Pt6SnPb (R-3m)

This crystal was derived from Pt3Sn (Pm-3m) by making a 2 + 2 superlattice of Sn and Pb (111) planes.

How was it computed?
We optimised the atoms and lattice with plane-wave r2SCAN in VASP, keeping the symmetry. For comparison we relaxed it with the machine-learned potential PET-OMat-S.

Computing times, on virtual CPUs of a shared AMD EPYC server
Method | k-points | One run
r2SCAN (VASP) | 6×6×6 | 3.1 min on 12 CPUs
rMS-RPBEl (VASP) | 6×6×6 | 4.2 min on 8 CPUs
PET-OMat-S | n/a | under 1 s on 1 CPU
One run is the wall time to compute the 16-atom cell from scratch, at fixed geometry with those k-points, plus any analysis of its bands, orbitals and charges, which differs between methods.

The density of states is a broadened average over interpolated bands, and can be 20% or more from the value at the Fermi level itself. The k-mesh alone can make changes of about 3% in the density of states, so its trend here is hardly resolved.

What does the calculation predict?
Property | Method and value
Formation energy (eV/atom) | r2SCAN gives −0.254, PET-OMat-S gives −0.227
Volume per atom (Å³) | r2SCAN gives 16.79, PET-OMat-S gives 17.16
Bulk modulus (GPa) | PET-OMat-S gives 180
Density of states within 0.4 eV of E_F (states/eV per atom) | r2SCAN gives 0.32

It has no band gap in r2SCAN, and the states at the Fermi level are mainly Pt d.

What is known of its stability?
At 0 K, PET-OMat-S finds no imaginary vibration in a supercell of 64 atoms.

Where are the atoms?
{"space_group": "R-3m (No. 166, hexagonal axes)", "abc_angstrom": [5.751, 5.751, 28.138], "angles": [90, 90, 120], "sites": [["Pb", "6c", 0, 0, 0.3745], ["Sn", "6c", 0, 0, 0.1251], ["Pt", "18h", 0.3299, 0.1649, 0.0433], ["Pt", "18h", 0.5015, 0.003, 0.1264]]}